Relaxed structures: ZrB2

In ZrB2, every B atom was replaced by Al or P. Each began in the structure of ZrB2, and the atoms and the lattice relaxed within its symmetry.

ZrB2 (P6/mmm), relaxed in PBE (VASP):
{"group": "P6/mmm", "cell": {"a": 3.171, "c": 3.545}, "sites": [["B", "2d", "1/3", "2/3", 0.5], ["Zr", "1a", 0, 0, 0]]}

ZrB2 (P6/mmm), relaxed in optB88-vdW (CP2K):
{"group": "P6/mmm", "cell": {"a": 3.167, "c": 3.56}, "sites": [["B", "2d", "1/3", "2/3", 0.5], ["Zr", "1a", 0, 0, 0]]}

ZrAl2 (P6/mmm), unstable to distortion according to a learned potential, relaxed in PBE (VASP):
{"group": "P6/mmm", "cell": {"a": 4.425, "c": 3.209}, "sites": [["Al", "2d", "1/3", "2/3", 0.5], ["Zr", "1a", 0, 0, 0]]}

ZrAl2 (P6/mmm), unstable to distortion according to a learned potential, relaxed in LDA (Quantum ESPRESSO):
{"group": "P6/mmm", "cell": {"a": 4.351, "c": 3.153}, "sites": [["Al", "2d", "1/3", "2/3", 0.5], ["Zr", "1a", 0, 0, 0]]}

ZrP2 (P6/mmm), unstable to distortion according to a learned potential, relaxed in PBE (VASP):
{"group": "P6/mmm", "cell": {"a": 4.105, "c": 3.384}, "sites": [["P", "2d", "1/3", "2/3", 0.5], ["Zr", "1a", 0, 0, 0]]}

ZrP2 (P6/mmm), unstable to distortion according to a learned potential, relaxed in LDA (Quantum ESPRESSO):
{"group": "P6/mmm", "cell": {"a": 4.036, "c": 3.325}, "sites": [["P", "2d", "1/3", "2/3", 0.5], ["Zr", "1a", 0, 0, 0]]}

ZrP2 (P6/mmm), unstable to distortion according to a learned potential, relaxed in optB88-vdW (CP2K):
{"group": "P6/mmm", "cell": {"a": 4.158, "c": 3.37}, "sites": [["P", "2d", "1/3", "2/3", 0.5], ["Zr", "1a", 0, 0, 0]]}
